Relaxed structures: NaFeF3

Films of NaFeF3 with (100) faces were cut to different thicknesses. Each has the bulk's composition, and bare surfaces. The in-plane lattice was held at the bulk's, and all atoms relaxed.

The (100) surface of NaFeF3 (Pnma), 5.7 Å film, spin-polarized, relaxed in HSE06:
20
Lattice="7.9999 0 0 0 5.477 0 0 0 18.13" pbc="T T F"
F 4.118 4.396 6.733
F 7.882 4.396 6.733
Na 2 5.278 7.314
F 6 2.283 7.449
Na 6 0.039 7.499
Fe 4.046 2.855 7.838
Fe 7.954 2.855 7.838
F 2 3.234 8.225
F 0.369 1.024 8.429
F 3.631 1.024 8.429
F 4.369 3.762 9.701
F 7.631 3.762 9.701
F 6 0.496 9.905
Fe 0.046 0.117 10.292
Fe 3.954 0.117 10.292
Na 2 2.778 10.631
F 2 5.021 10.681
Na 6 2.539 10.816
F 0.118 1.658 11.397
F 3.882 1.658 11.397

The (100) surface of NaFeF3 (Pnma), 5.7 Å film, spin-polarized, relaxed in PBEsol:
20
Lattice="7.7942 0 0 0 5.4248 0 0 0 18.13" pbc="T T F"
F 4 4.341 6.711
F 7.691 4.341 6.711
F 5.846 2.242 7.336
Na 1.949 5.266 7.275
Na 5.846 0.019 7.539
Fe 3.955 2.828 7.819
Fe 7.736 2.828 7.819
F 1.949 3.235 8.266
F 0.318 1.012 8.439
F 3.579 1.012 8.439
F 4.215 3.724 9.691
F 7.476 3.724 9.691
F 5.846 0.523 9.864
Fe 0.058 0.116 10.311
Fe 3.839 0.116 10.311
Na 1.949 2.731 10.591
F 1.949 4.955 10.794
Na 5.846 2.553 10.855
F 0.103 1.628 11.419
F 3.794 1.628 11.419

The (100) surface of NaFeF3 (Pnma), 5.7 Å film, spin-polarized, relaxed in r2SCAN:
20
Lattice="7.9148 0 0 0 5.4066 0 0 0 18.13" pbc="T T F"
F 4.068 4.354 6.733
F 7.804 4.354 6.733
Na 1.979 5.241 7.318
F 5.936 2.238 7.37
Na 5.936 0.016 7.567
Fe 4.01 2.81 7.806
Fe 7.862 2.81 7.806
F 1.979 3.208 8.251
F 0.329 1.001 8.448
F 3.628 1.001 8.448
F 4.287 3.705 9.682
F 7.585 3.705 9.682
F 5.936 0.505 9.879
Fe 0.052 0.107 10.324
Fe 3.905 0.107 10.324
Na 1.979 2.719 10.563
Na 5.936 2.537 10.812
F 1.979 4.941 10.76
F 0.111 1.651 11.397
F 3.847 1.651 11.397

The (100) surface of NaFeF3 (Pnma), 11.3 Å film, spin-polarized, relaxed in HSE06:
40
Lattice="7.9999 0 0 0 5.477 0 0 0 23.797" pbc="T T F"
F 4.138 4.401 6.726
F 7.862 4.401 6.726
F 6 2.16 7.357
Na 2 5.291 7.439
Na 6 5.424 7.597
Fe 4.076 2.795 7.737
Fe 7.924 2.795 7.737
F 2 3.153 8.027
F 0.352 1.048 8.575
F 3.648 1.048 8.575
F 4.417 3.795 9.538
F 7.583 3.795 9.538
F 6 0.652 10.198
Na 2 2.76 10.256
Fe 4.027 0.05 10.446
Fe 7.972 0.05 10.446
F 2 4.968 10.683
Na 6 2.823 10.882
F 0.421 1.681 11.515
F 3.579 1.681 11.515
F 4.421 4.42 12.282
F 7.579 4.42 12.282
Na 2 0.084 12.915
F 6 2.229 13.114
Fe 0.027 2.788 13.351
Fe 3.972 2.788 13.351
Na 6 0.021 13.541
F 2 3.39 13.599
F 0.417 1.056 14.259
F 3.583 1.056 14.259
F 4.352 3.787 15.221
F 7.648 3.787 15.221
F 6 0.414 15.77
Fe 0.076 0.056 16.06
Fe 3.924 0.056 16.06
Na 2 2.686 16.2
Na 6 2.553 16.358
F 2 4.898 16.44
F 0.138 1.662 17.071
F 3.862 1.662 17.071

The (100) surface of NaFeF3 (Pnma), 11.3 Å film, spin-polarized, relaxed in PBEsol:
40
Lattice="7.7942 0 0 0 5.4248 0 0 0 23.797" pbc="T T F"
F 4.028 4.338 6.699
F 7.663 4.338 6.699
F 5.846 2.063 7.266
Na 1.949 5.26 7.393
Fe 3.996 2.754 7.707
Fe 7.695 2.754 7.707
Na 5.846 5.31 7.688
F 1.949 3.121 8.015
F 0.302 1.033 8.611
F 3.595 1.033 8.611
F 4.278 3.737 9.496
F 7.413 3.737 9.496
Na 1.949 2.718 10.217
F 5.846 0.659 10.26
Fe 3.928 0.06 10.448
Fe 7.764 0.06 10.448
F 1.949 4.976 10.616
Na 5.846 2.867 10.914
F 0.389 1.714 11.574
F 3.508 1.714 11.574
F 4.286 4.427 12.223
F 7.405 4.427 12.223
Na 1.949 0.155 12.883
F 5.846 2.264 13.18
Fe 0.031 2.772 13.349
Fe 3.866 2.772 13.349
F 1.949 3.371 13.537
Na 5.846 0.005 13.58
F 0.381 1.025 14.301
F 3.516 1.025 14.301
F 4.2 3.745 15.186
F 7.492 3.745 15.186
F 5.846 0.408 15.782
Fe 0.099 0.041 16.09
Fe 3.798 0.041 16.09
Na 1.949 2.598 16.109
Na 5.846 2.548 16.404
F 1.949 4.776 16.531
F 0.131 1.626 17.098
F 3.766 1.626 17.098

The (100) surface of NaFeF3 (Pnma), 11.3 Å film, spin-polarized, relaxed in r2SCAN:
40
Lattice="7.9148 0 0 0 5.4066 0 0 0 23.797" pbc="T T F"
F 4.112 4.38 6.759
F 7.76 4.38 6.759
F 5.936 2.102 7.323
Na 1.979 5.269 7.422
Fe 4.043 2.758 7.713
Fe 7.829 2.758 7.713
Na 5.936 5.338 7.776
F 1.979 3.148 8.015
F 0.36 1.052 8.611
F 3.597 1.052 8.611
F 4.353 3.731 9.538
F 7.52 3.731 9.538
F 5.936 0.655 10.135
Na 1.979 2.67 10.194
Fe 3.977 0.04 10.456
Fe 7.895 0.04 10.456
F 1.979 4.85 10.72
Na 5.936 2.794 10.892
F 0.42 1.659 11.522
F 3.537 1.659 11.522
F 4.378 4.363 12.275
F 7.494 4.363 12.275
Na 1.979 0.091 12.905
F 5.936 2.147 13.077
Fe 0.02 2.743 13.341
Fe 3.938 2.743 13.341
Na 5.936 5.373 13.603
F 1.979 3.358 13.662
F 0.395 1.027 14.259
F 3.562 1.027 14.259
F 4.318 3.755 15.186
F 7.554 3.755 15.186
F 5.936 0.445 15.782
Na 1.979 2.635 16.021
Fe 0.086 0.055 16.084
Fe 3.872 0.055 16.084
Na 5.936 2.566 16.374
F 1.979 4.805 16.474
F 0.155 1.677 17.038
F 3.803 1.677 17.038
